Monoclinic CaCr2SiO6 from first principles

The starting structure is that of CaAl2SiO6 (C2), with Al replaced by Cr.

Method
VASP relaxed the atoms and the lattice in PBE+U, with PBE PAW potentials (O, Si, Ca_pv, Cr_pv), a 520 eV cutoff, Gaussian smearing of 0.05 eV, U = 3.7 eV on Cr d and 4×4×4 k-points along the computed cell's own vectors. r2SCAN was run once at that geometry, with no U, from the same starting spins. Its potential for Cr has the 3p shell in the core. The spins are collinear and spin–orbit coupling is left out, so no moment has an orbital part. An atom's moment is the part within a sphere round it, so the atoms' moments needn't add up to the cell's. In a test, such moments on V to Ni lay typically 0.2 to 0.4 μB from measured ordered moments. In a test, a search of spin orders like the one below ended with antiparallel spins for three in four known antiferromagnets, and with parallel ones for seven in eight ferromagnets.

Computing times, on virtual CPUs of a shared server
Method | k-points | Work | Runs | Total CPU time
PBE+U (VASP) | 4×4×4 | 1 cell of 20 atoms, relaxed | 7 | 3 h
r2SCAN (VASP) | 4×4×4 | 1 cell of 20 atoms, fixed geometry | 1 | 48 min
A total includes any relaxation, mostly from another method's geometry, and further runs for band edges, spin states, other properties or references, whose cells and meshes can differ.

The PBE+U formation energy is against the pure elements, each relaxed by the same method but with no U on Cr. It includes the fitted corrections of Wang et al. (2021) that the Materials Project uses: −0.687 eV for each O and −1.999 eV for each Cr. In a test on known compounds, such values lay typically 0.05 eV per atom from measured enthalpies, and over 0.18 in one case of ten. It doesn't show whether the crystal is stable against other compounds.

Results
Property | Method and value
Net spin moment of the 20-atom cell | PBE+U gives 12.00 μB, r2SCAN gives 12.00 μB
Formation energy | PBE+U gives −2.761 eV/atom
Volume | PBE+U gives 11.90 Å³ per atom

In PBE+U the state given has parallel spins, and a gap at the computed k-points. Its spins started with sizes of 4 μB on Cr. The crystal was first relaxed from a start with parallel spins, and two other patterns of signs were then tried at that geometry. The first state is the one given. The nearest other had antiparallel spins that don't cancel, with a net moment of 6.00 μB for this cell, and lay 7 meV per atom of Cr above it. So small a difference leaves the true order open. The relaxation kept the symmetry of the atoms and their starting spins. Any distortions of under 0.02 Å were then averaged out.

Structure
The crystal is monoclinic (C2). Its 20-atom cell in fractional coordinates:
a, b, c = 6.693, 6.693, 5.507 Å; α, β, γ = 100.09°, 100.09°, 82.83°
O 0.1818 0.0026 0.8596
O 0.6556 0.1216 0.1236
O 0.3649 0.3385 0.7053
O 0.9974 0.8182 0.1404
O 0.8784 0.3444 0.8764
O 0.6615 0.6351 0.2947
O 0.7916 0.9668 0.6242
O 0.3799 0.9051 0.4403
O 0.6054 0.678 0.7663
O 0.0332 0.2084 0.3758
O 0.0949 0.6201 0.5597
O 0.322 0.3946 0.2337
Si 0.6108 0.8058 0.5366
Si 0.1942 0.3892 0.4634
Ca 0.3205 0.6795 0
Ca 0.6778 0.3222 0.5
Cr 0.3978 0.1734 0.9644
Cr 0.8266 0.6022 0.0356
Cr 0.9181 0.0819 0
Cr 0.0875 0.9125 0.5

Spin moments in μB, in the same order of atoms:
PBE+U: −0.04 −0.04 0.00 −0.04 −0.04 0.00 −0.03 −0.01 0.00 −0.03 −0.01 0.00 0.01 0.01 0.00 0.02 2.92 2.92 2.97 2.99
r2SCAN: −0.01 −0.01 0.01 −0.01 −0.01 0.01 −0.02 0.00 0.00 −0.02 0.00 0.00 0.01 0.01 0.01 0.03 2.83 2.83 2.93 2.95